Relaxed structures: CaNi4Ga8

In CaNi4Ga8, one Ga atom in 16 (site 3 of 4) was replaced by Ge or Cd. All runs used one cell of 26 atoms, in which the atoms and the lattice relaxed.

CaNi4Ga8 (C2/m), relaxed in r2SCAN+rVV10:
{"group": "C2/m", "cell": {"a": 9.882, "b": 8.478, "c": 5.089, "beta": 120.89}, "sites": [["Ca", "2a", 0, 0, 0], ["Ga", "4g", 0, 0.3424, 0], ["Ga", "4h", 0, 0.2245, 0.5], ["Ga", "4i", 0.1576, 0.5, 0.6577], ["Ga", "4i", 0.2244, 0, 0.7249], ["Ni", "4e", 0.25, 0.25, 0], ["Ni", "4f", 0.25, 0.25, 0.5]]}

Ge substituting for Ga (site 3 of 4) in CaNi4Ga8 (C2/m), 1 in 16, relaxed in r2SCAN:
26
Lattice="4.2657 4.2477 -2.5644 4.2657 -4.2477 -2.5644 -4.2557 4.2477 -7.6764" pbc="T T T"
Ca 4.27 4.248 -12.792
Ni 2.137 2.143 -11.515
Ni 2.137 6.353 -11.515
Ga 4.298 2.322 -10.25
Ge 2.359 4.248 -10.243
Ni 2.15 2.139 -8.972
Ni 2.15 6.356 -8.972
Ga 1.932 0 -7.687
Ga 4.272 1.34 -7.686
Ga 0.032 1.926 -7.685
Ga -1.341 4.248 -7.682
Ga 1.351 4.248 -7.637
Ni 2.149 2.125 -6.404
Ni 6.396 2.12 -6.405
Ga 5.596 0 -5.173
Ca 0.005 0 -5.134
Ga 2.915 0 -5.116
Ga 4.269 2.335 -5.12
Ga 0.006 2.907 -5.121
Ga 2.368 4.248 -5.119
Ni -2.117 2.123 -3.839
Ni 2.131 2.128 -3.84
Ga 4.242 -1.342 -2.563
Ga 1.902 0 -2.561
Ga 4.242 1.342 -2.563
Ga 0.003 1.913 -2.556

Ge substituting for Ga (site 3 of 4) in CaNi4Ga8 (C2/m), 1 in 16, relaxed in PBEsol:
26
Lattice="4.257 4.2349 -2.5526 4.257 -4.2349 -2.5526 -4.2457 4.2349 -7.6389" pbc="T T T"
Ca 4.262 4.235 -12.733
Ni 2.133 2.137 -11.462
Ni 2.133 6.333 -11.462
Ga 4.29 2.325 -10.201
Ge 2.379 4.235 -10.193
Ni 2.147 2.133 -8.928
Ni 2.147 6.336 -8.928
Ga 1.916 0 -7.651
Ca 4.262 4.235 -7.66
Ga 4.264 1.339 -7.649
Ga 0.033 1.909 -7.649
Ga -1.343 4.235 -7.645
Ga 1.352 4.235 -7.608
Ni 2.145 2.118 -6.373
Ni 6.383 2.114 -6.375
Ga 2.905 0 -5.093
Ga 5.588 0 -5.141
Ga 4.259 2.339 -5.096
Ga 0.007 2.896 -5.096
Ga 2.373 4.235 -5.094
Ni -2.112 2.117 -3.82
Ni 2.126 2.121 -3.823
Ga 4.235 -1.338 -2.552
Ga 4.235 1.338 -2.552
Ga 1.887 0 -2.549
Ga 0.002 1.896 -2.543

Ge substituting for Ga (site 3 of 4) in CaNi4Ga8 (C2/m), 1 in 16, relaxed in r2SCAN+rVV10:
26
Lattice="4.2505 4.232 -2.5528 4.2505 -4.232 -2.5528 -4.2422 4.232 -7.6445" pbc="T T T"
Ca 4.253 4.232 -12.738
Ni 2.127 2.136 -11.466
Ni 2.127 6.328 -11.466
Ga 4.281 2.317 -10.205
Ge 2.356 4.232 -10.199
Ni 2.141 2.132 -8.934
Ni 2.141 6.332 -8.934
Ga 1.92 0 -7.654
Ga 4.256 1.335 -7.652
Ga 0.031 1.915 -7.653
Ga -1.338 4.232 -7.65
Ga 1.345 4.232 -7.605
Ni 2.14 2.117 -6.376
Ni 6.373 2.113 -6.377
Ca 0.004 0 -5.111
Ga 2.904 0 -5.094
Ga 5.575 0 -5.149
Ga 4.253 2.33 -5.098
Ga 0.005 2.897 -5.099
Ga 2.363 4.232 -5.097
Ni -2.11 2.115 -3.823
Ni 2.123 2.119 -3.824
Ga 4.227 -1.336 -2.552
Ga 4.227 1.336 -2.552
Ga 1.892 0 -2.549
Ga 0.002 1.902 -2.545

Ge substituting for Ga (site 3 of 4) in CaNi4Ga8 (C2/m), 1 in 16, relaxed in HSE06:
26
Lattice="4.2778 4.2584 -2.5763 4.2778 -4.2584 -2.5763 -4.2631 4.2584 -7.7043" pbc="T T T"
Ca 4.287 4.258 -12.844
Ni 2.15 2.154 -11.559
Ni 2.15 6.363 -11.559
Ga 4.314 2.332 -10.291
Ge 2.355 4.258 -10.282
Ni 2.161 2.15 -9.011
Ni 2.161 6.367 -9.011
Ga 1.944 0 -7.72
Ga 4.286 1.345 -7.718
Ga 0.036 1.927 -7.714
Ga -1.338 4.258 -7.711
Ga 1.359 4.258 -7.672
Ca 4.284 4.258 -7.73
Ni 2.158 2.131 -6.43
Ni 6.417 2.124 -6.431
Ga 5.614 0 -5.19
Ga 2.925 0 -5.138
Ga 4.282 2.338 -5.143
Ga 0.008 2.914 -5.142
Ga 2.371 4.258 -5.14
Ni -2.12 2.128 -3.854
Ni 2.139 2.134 -3.855
Ga 4.254 -1.347 -2.574
Ga 1.911 0 -2.57
Ga 4.253 1.347 -2.574
Ga 0.004 1.92 -2.567

Ge substituting for Ga (site 3 of 4) in CaNi4Ga8 (C2/m), 1 in 16, relaxed in HISS:
26
Lattice="4.2484 4.23 -2.5639 4.2484 -4.23 -2.5639 -4.2336 4.23 -7.6668" pbc="T T T"
Ca 4.258 4.23 -12.782
Ni 2.138 2.142 -11.502
Ni 2.138 6.318 -11.502
Ga 4.285 2.313 -10.241
Ge 2.323 4.23 -10.232
Ni 2.148 2.138 -8.968
Ni 2.148 6.322 -8.968
Ga 1.935 0 -7.683
Ga 4.257 1.333 -7.681
Ga 0.037 1.917 -7.677
Ga -1.324 4.23 -7.675
Ga 1.348 4.23 -7.632
Ni 2.143 2.116 -6.4
Ni 6.374 2.111 -6.4
Ga 5.573 0 -5.169
Ca 0.007 0 -5.129
Ga 2.908 0 -5.113
Ga 4.253 2.319 -5.118
Ga 0.009 2.897 -5.117
Ga 2.351 4.23 -5.116
Ni -2.106 2.114 -3.836
Ni 2.125 2.119 -3.836
Ga 4.223 -1.337 -2.561
Ga 1.902 0 -2.556
Ga 4.223 1.337 -2.561
Ga 0.004 1.911 -2.554

Cd substituting for Ga (site 3 of 4) in CaNi4Ga8 (C2/m), 1 in 16, relaxed in r2SCAN:
26
Lattice="4.2597 4.3097 -2.57 4.2597 -4.3097 -2.57 -4.254 4.3097 -7.7005" pbc="T T T"
Ga 4.255 2.31 -10.269
Cd 2.414 4.31 -10.267
Ni 2.12 2.05 -8.962
Ni 6.381 2.157 -8.98
Ga 1.921 0 -7.669
Ga 4.263 1.36 -7.692
Ga -0.005 1.999 -7.699
Ga -1.339 4.31 -7.698
Ga 1.349 4.31 -7.673
Ni 2.122 2.152 -6.41
Ni 6.383 2.156 -6.432
Ni -2.14 2.26 -6.392
Ga 5.595 0 -5.167
Ca 0.014 0 -5.109
Ga 2.933 0 -5.14
Ga 4.255 2.374 -5.142
Ga 0.003 2.95 -5.122
Ga 2.341 4.31 -5.138
Ni 2.123 2.153 -3.862
Ga 4.264 -1.378 -2.584
Ga 1.937 0 -2.608
Ga 4.264 1.378 -2.584
Ga -0.004 1.935 -2.572
Ni 2.118 -2.05 -1.309
Ni 2.118 2.05 -1.309
Ca 0.01 0 -0.028

Cd substituting for Ga (site 3 of 4) in CaNi4Ga8 (C2/m), 1 in 16, relaxed in PBEsol:
26
Lattice="4.2454 4.2973 -2.5563 4.2454 -4.2973 -2.5563 -4.2386 4.2973 -7.6574" pbc="T T T"
Ga 4.24 2.32 -10.211
Cd 2.411 4.297 -10.21
Ni 2.111 2.043 -8.916
Ni 6.361 2.151 -8.932
Ga 4.247 1.358 -7.65
Ga -0.005 1.978 -7.655
Ga -1.335 4.297 -7.657
Ga 1.896 0 -7.625
Ga 1.349 4.297 -7.637
Ni 2.115 2.147 -6.376
Ni 6.365 2.149 -6.396
Ni -2.134 2.254 -6.36
Ca 0.015 0 -5.08
Ga 2.923 0 -5.11
Ga 5.582 0 -5.133
Ga 4.243 2.383 -5.116
Ga 0.002 2.939 -5.094
Ga 2.346 4.297 -5.11
Ni 2.12 2.149 -3.84
Ga 4.253 -1.378 -2.569
Ga 1.916 0 -2.595
Ga 4.253 1.378 -2.569
Ga -0.002 1.914 -2.559
Ni 2.113 -2.044 -1.3
Ni 2.113 2.044 -1.3
Ca 0.01 0 -0.028

Cd substituting for Ga (site 3 of 4) in CaNi4Ga8 (C2/m), 1 in 16, relaxed in r2SCAN+rVV10:
26
Lattice="4.2451 4.2932 -2.5584 4.2451 -4.2932 -2.5584 -4.2388 4.2932 -7.6647" pbc="T T T"
Ga 4.241 2.305 -10.222
Cd 2.41 4.293 -10.22
Ni 2.113 2.045 -8.922
Ni 6.36 2.149 -8.94
Ga 4.248 1.354 -7.657
Ga -0.004 1.988 -7.663
Ga -1.334 4.293 -7.662
Ga 1.907 0 -7.634
Ga 1.346 4.293 -7.64
Ni 2.115 2.144 -6.381
Ni 6.362 2.148 -6.403
Ni -2.133 2.249 -6.364
Ca 0.014 0 -5.086
Ga 2.923 0 -5.116
Ga 5.577 0 -5.142
Ga 4.241 2.37 -5.119
Ga 0.003 2.939 -5.098
Ga 2.337 4.293 -5.115
Ni 2.117 2.145 -3.844
Ga 4.25 -1.372 -2.573
Ga 1.926 0 -2.596
Ga 4.25 1.372 -2.573
Ga -0.004 1.923 -2.56
Ni 2.111 -2.044 -1.302
Ni 2.111 2.044 -1.302
Ca 0.009 0 -0.027

Cd substituting for Ga (site 3 of 4) in CaNi4Ga8 (C2/m), 1 in 16, relaxed in HSE06:
26
Lattice="4.2761 4.3201 -2.5829 4.2761 -4.3201 -2.5829 -4.2674 4.3201 -7.7341" pbc="T T T"
Ga 4.274 2.317 -10.317
Cd 2.426 4.32 -10.313
Ni 2.131 2.053 -9.001
Ni 6.409 2.161 -9.022
Ga 1.926 0 -7.706
Ga 4.279 1.359 -7.73
Ga -0.002 2.004 -7.734
Ga -1.34 4.32 -7.732
Ga 1.354 4.32 -7.713
Ni 6.408 2.161 -6.464
Ni 2.133 2.159 -6.439
Ni -2.145 2.267 -6.418
Ga 2.945 0 -5.166
Ga 5.617 0 -5.188
Ga 4.274 2.375 -5.166
Ga 2.347 4.32 -5.162
Ca 0.015 0 -5.13
Ga 0.003 2.961 -5.147
Ni 2.132 2.159 -3.881
Ga 4.281 -1.375 -2.595
Ga 1.948 0 -2.621
Ga 4.281 1.375 -2.595
Ga -0.002 1.945 -2.584
Ni 2.125 -2.053 -1.318
Ni 2.125 2.053 -1.318
Ca 0.012 0 -0.029

Cd substituting for Ga (site 3 of 4) in CaNi4Ga8 (C2/m), 1 in 16, relaxed in HISS:
26
Lattice="4.2466 4.2892 -2.5723 4.2466 -4.2892 -2.5723 -4.2398 4.2892 -7.7057" pbc="T T T"
Ga 4.245 2.293 -10.277
Cd 2.405 4.289 -10.274
Ni 2.115 2.038 -8.966
Ni 6.365 2.145 -8.987
Ga 1.918 0 -7.674
Ga 4.249 1.345 -7.7
Ga -0.002 1.996 -7.705
Ga -1.329 4.289 -7.701
Ga 1.339 4.289 -7.681
Ni 2.119 2.144 -6.414
Ni 6.364 2.145 -6.439
Ni -2.131 2.251 -6.394
Ga 5.572 0 -5.17
Ca 0.014 0 -5.111
Ga 2.925 0 -5.147
Ga 4.244 2.35 -5.146
Ga 0.002 2.944 -5.128
Ga 2.323 4.289 -5.143
Ni 2.117 2.145 -3.866
Ga 4.251 -1.361 -2.584
Ga 1.941 0 -2.613
Ga 4.251 1.361 -2.584
Ga -0.002 1.939 -2.574
Ni 2.109 -2.037 -1.313
Ni 2.109 2.037 -1.313
Ca 0.012 0 -0.029
